Relaxed structures: CdZn5O6

One point defect at a time was put into CdZn5O6: O vacancy (site 6 of 6); Zn interstitial; Li interstitial. The perfect cell has 36 atoms. Its lattice was held, and the atoms relaxed.

A neutral O vacancy (site 6 of 6) in CdZn5O6 (P3m1), 36-atom cell, relaxed in PBE:
{"group": "P31m", "cell": {"a": 5.755, "c": 16.321}, "sites": [["Cd", "3c", 0, 0.3369, 0.1693], ["O", "1a", 0, 0, 0.1096], ["O", "1a", 0, 0, 0.4679], ["O", "2b", "1/3", "2/3", 0.1055], ["O", "2b", "1/3", "2/3", 0.4708], ["O", "2b", "1/3", "2/3", 0.7906], ["O", "3c", 0, 0.3258, 0.6327], ["O", "3c", 0, 0.3291, 0.9458], ["O", "3c", 0, 0.3346, 0.3071], ["Zn", "1a", 0, 0, 0.3453], ["Zn", "1a", 0, 0, 0.6856], ["Zn", "1a", 0, 0, 0.9888], ["Zn", "2b", "1/3", "2/3", 0.3476], ["Zn", "2b", "1/3", "2/3", 0.6676], ["Zn", "2b", "1/3", "2/3", 0.9838], ["Zn", "3c", 0, 0.3135, 0.8234], ["Zn", "3c", 0, 0.3293, 0.5096]]}

A neutral Zn interstitial in CdZn5O6 (P3m1), 36-atom cell, relaxed in PBE:
37
Lattice="4.9842 2.8777 0 4.9842 -2.8777 0 0 0 -16.3206" pbc="T T T"
Zn 6.653 0.005 -14.892
O 1.692 0.937 -14.761
O 4.98 0.997 -14.761
O 8.299 0.955 -14.699
Cd 3.287 0.008 -13.624
Cd 4.973 2.844 -13.624
Cd 5.839 -0.465 -12.479
O 0.09 0.048 -11.221
O 3.409 0.055 -11.221
O 6.735 0.052 -10.57
Zn 3.464 -1.836 -10.548
Zn 1.784 0.85 -10.421
Zn 4.95 1.121 -10.421
O 3.455 -1.841 -8.527
O 1.737 0.93 -8.463
O 4.996 1.04 -8.463
Zn 6.728 0.048 -8.142
Zn 5.04 -2.82 -7.891
Zn 3.401 0.02 -7.891
O 6.708 0.037 -6.099
O 5.045 -2.839 -5.906
O 3.386 0.034 -5.906
Zn 3.34 -1.908 -5.454
Zn 6.709 -1.833 -5.456
Zn 5.089 0.972 -5.456
O 3.337 -1.91 -3.458
O 6.698 -1.85 -3.452
O 5.07 0.971 -3.452
Zn 5.032 -2.843 -3.015
Zn 3.376 0.024 -3.015
Zn 6.698 0.031 -2.812
O 5.015 -2.841 -1.02
O 3.37 0.009 -1.02
O 6.685 0.023 -0.781
Zn 3.479 -1.828 -0.358
Zn 1.708 0.843 -0.421
Zn 4.906 1.059 -0.421

A neutral Li interstitial in CdZn5O6 (P3m1), 36-atom cell, relaxed in PBE:
{"group": "P31m", "cell": {"a": 5.755, "c": 16.321}, "sites": [["Cd", "3c", 0, 0.6682, 0.1658], ["Li", "1a", 0, 0, 0.4177], ["O", "3c", 0, 0.315, 0.4633], ["O", "3c", 0, 0.3327, 0.787], ["O", "3c", 0, 0.3345, 0.1054], ["O", "3c", 0, 0.6635, 0.6267], ["O", "3c", 0, 0.6667, 0.947], ["O", "3c", 0, 0.6863, 0.3076], ["Zn", "3c", 0, 0.3306, 0.6666], ["Zn", "3c", 0, 0.3335, 0.9854], ["Zn", "3c", 0, 0.36, 0.3356], ["Zn", "3c", 0, 0.6414, 0.5072], ["Zn", "3c", 0, 0.6662, 0.8262]]}
